Relaxed structures: Ru3Ir3Co

Films of Ru3Ir3Co with (11-20) faces were cut to different thicknesses. Each has the bulk's composition, and bare surfaces. The in-plane lattice was held at the bulk's, and all atoms relaxed.

Ru3Ir3Co (R3m), spin-polarized, relaxed in r2SCAN:
{"group": "R3m", "cell": {"a": 2.683, "c": 45.532}, "sites": [["Co", "3a", 0, 0, 0.8571], ["Ir", "3a", 0, 0, 0.1446], ["Ir", "3a", 0, 0, 0.5697], ["Ir", "3a", 0, 0, 0.9995], ["Ru", "3a", 0, 0, 0.2846], ["Ru", "3a", 0, 0, 0.429], ["Ru", "3a", 0, 0, 0.7154]]}

The (11-20) surface of Ru3Ir3Co (R3m), 4.0 Å film, spin-polarized, relaxed in PBEsol:
21
Lattice="15.1616 0 0 -0.4704 4.6016 0 0 0 15.6706" pbc="T T F"
Ir 10.745 0.34 6.606
Ru 2.1 0.972 6.614
Ir 14.906 2.343 6.593
Ir 6.252 2.911 6.606
Ru 12.583 3.642 6.614
Ru 3.918 4.26 6.618
Co 8.496 1.637 6.699
Ir 15.134 0.043 7.835
Ir 6.507 0.604 7.835
Ru 12.842 1.337 7.835
Ru 4.097 1.943 7.835
Ir 10.503 2.648 7.835
Ru 1.903 3.292 7.835
Co 8.248 3.941 7.835
Co 8.496 1.637 8.971
Ir 10.745 0.34 9.065
Ru 2.1 0.972 9.056
Ir 14.906 2.343 9.077
Ir 6.252 2.911 9.065
Ru 12.583 3.642 9.057
Ru 3.918 4.26 9.053

The (11-20) surface of Ru3Ir3Co (R3m), 4.0 Å film, spin-polarized, relaxed in r2SCAN (doubtful):
21
Lattice="15.2562 0.0024 0 -0.4726 4.6234 0 0 0 15.6706" pbc="T T F"
Ir 10.824 0.351 6.604
Ru 2.108 0.98 6.614
Ir 15.004 2.344 6.573
Ir 6.28 2.938 6.604
Ru 12.675 3.673 6.622
Ru 3.932 4.26 6.627
Co 8.547 1.646 6.697
Ir 15.251 0.037 7.835
Ir 6.531 0.629 7.835
Ru 12.94 1.371 7.835
Ru 4.122 1.918 7.835
Ir 10.572 2.663 7.835
Ru 1.888 3.302 7.835
Co 8.304 3.959 7.835
Co 8.547 1.646 8.974
Ru 12.675 3.673 9.049
Ru 3.932 4.26 9.044
Ir 10.824 0.351 9.067
Ru 2.108 0.98 9.057
Ir 15.004 2.344 9.097
Ir 6.28 2.938 9.067

The (11-20) surface of Ru3Ir3Co (R3m), 5.3 Å film, spin-polarized, relaxed in PBEsol:
28
Lattice="15.1616 0 0 -0.4704 4.6016 0 0 0 17.0059" pbc="T T F"
Ir 14.919 2.313 6.648
Ir 10.731 0.33 6.679
Ru 2.12 0.99 6.665
Ir 6.243 2.948 6.687
Ru 12.577 3.624 6.653
Ru 3.909 4.249 6.662
Co 8.496 1.65 6.763
Ir 15.144 0.009 7.682
Ir 6.509 0.639 7.677
Ru 4.149 1.931 7.747
Ir 10.492 2.639 7.689
Ru 12.823 1.326 7.75
Ru 1.865 3.31 7.76
Co 8.257 3.951 7.82
Ru 2.101 1.009 9.246
Co 8.492 1.651 9.186
Ir 10.728 0.338 9.317
Ir 14.909 2.31 9.324
Ir 6.274 2.94 9.329
Ru 12.588 3.627 9.255
Ru 3.914 4.232 9.259
Co 8.261 3.951 10.243
Ir 6.478 0.647 10.319
Ru 4.144 1.948 10.343
Ir 10.496 2.631 10.327
Ru 1.885 3.291 10.341
Ir 15.154 0.012 10.358
Ru 12.812 1.324 10.353

The (11-20) surface of Ru3Ir3Co (R3m), 5.3 Å film, spin-polarized, relaxed in r2SCAN (doubtful):
28
Lattice="15.2562 0.0024 0 -0.4726 4.6234 0 0 0 17.0059" pbc="T T F"
Ru 12.664 3.64 6.635
Ir 10.798 0.324 6.675
Ru 2.135 1.004 6.656
Co 8.549 1.662 6.715
Ir 15.016 2.322 6.651
Ir 6.286 2.974 6.679
Ru 3.923 4.265 6.651
Ir 15.243 0.012 7.655
Ir 6.537 0.653 7.656
Ru 12.906 1.33 7.749
Ru 4.175 1.939 7.743
Ir 10.567 2.643 7.672
Ru 1.873 3.335 7.758
Co 8.307 3.969 7.821
Ru 2.109 1.024 9.248
Co 8.544 1.657 9.185
Ir 10.804 0.331 9.334
Ir 6.301 2.965 9.35
Ru 12.67 3.642 9.257
Ru 3.939 4.251 9.263
Ir 15.006 2.323 9.351
Ir 6.522 0.662 10.327
Ir 10.562 2.636 10.331
Ru 1.899 3.316 10.349
Co 8.312 3.974 10.291
Ir 15.252 0.011 10.355
Ru 12.9 1.328 10.371
Ru 4.159 1.953 10.355

The (11-20) surface of Ru3Ir3Co (R3m), 6.7 Å film, spin-polarized, relaxed in PBEsol:
35
Lattice="15.1616 0 0 -0.4704 4.6016 0 0 0 18.3412" pbc="T T F"
Ir 10.714 0.341 6.636
Ru 2.099 0.988 6.625
Ir 14.911 2.321 6.611
Ir 6.272 2.933 6.637
Ru 12.577 3.638 6.616
Ru 3.929 4.245 6.628
Co 8.495 1.642 6.771
Ir 15.143 0.016 7.751
Ir 6.497 0.622 7.773
Ru 12.819 1.332 7.776
Ru 4.133 1.925 7.77
Ir 10.502 2.657 7.768
Ru 1.887 3.309 7.775
Co 8.253 3.944 7.853
Ir 10.709 0.345 9.171
Ru 2.125 0.988 9.171
Co 8.497 1.635 9.171
Ir 14.903 2.314 9.171
Ir 6.285 2.927 9.171
Ru 12.583 3.645 9.171
Ru 3.907 4.248 9.171
Co 8.253 3.944 10.488
Ir 15.143 0.016 10.59
Ir 6.497 0.622 10.568
Ru 12.819 1.332 10.565
Ru 4.133 1.925 10.572
Ir 10.502 2.657 10.573
Ru 1.887 3.309 10.566
Co 8.495 1.642 11.57
Ir 10.714 0.341 11.705
Ru 2.099 0.988 11.716
Ir 14.911 2.321 11.73
Ir 6.272 2.933 11.704
Ru 12.577 3.638 11.725
Ru 3.929 4.245 11.713

The (11-20) surface of Ru3Ir3Co (R3m), 6.7 Å film, spin-polarized, relaxed in r2SCAN (doubtful):
35
Lattice="15.2562 0.0024 0 -0.4726 4.6234 0 0 0 18.3412" pbc="T T F"
Ir 10.797 0.342 6.622
Ru 2.109 0.99 6.617
Ir 15.01 2.335 6.604
Ir 6.3 2.947 6.625
Ru 12.666 3.657 6.612
Ru 3.944 4.265 6.622
Co 8.548 1.651 6.761
Ir 15.239 0.023 7.734
Ir 6.528 0.623 7.761
Ru 12.913 1.349 7.766
Ru 4.14 1.925 7.766
Ir 10.577 2.672 7.756
Ru 1.898 3.324 7.757
Co 8.305 3.963 7.821
Ir 10.787 0.351 9.171
Ru 2.141 0.992 9.171
Co 8.548 1.646 9.171
Ir 14.997 2.332 9.171
Ir 6.315 2.94 9.171
Ru 12.667 3.665 9.171
Ru 3.922 4.273 9.171
Co 8.305 3.963 10.521
Ir 15.239 0.023 10.607
Ir 6.528 0.623 10.58
Ru 12.913 1.349 10.575
Ru 4.14 1.925 10.575
Ir 10.577 2.672 10.585
Ru 1.898 3.324 10.584
Co 8.548 1.651 11.58
Ir 10.797 0.342 11.719
Ru 2.109 0.99 11.724
Ir 15.01 2.335 11.737
Ir 6.3 2.947 11.716
Ru 12.666 3.657 11.73
Ru 3.944 4.265 11.719
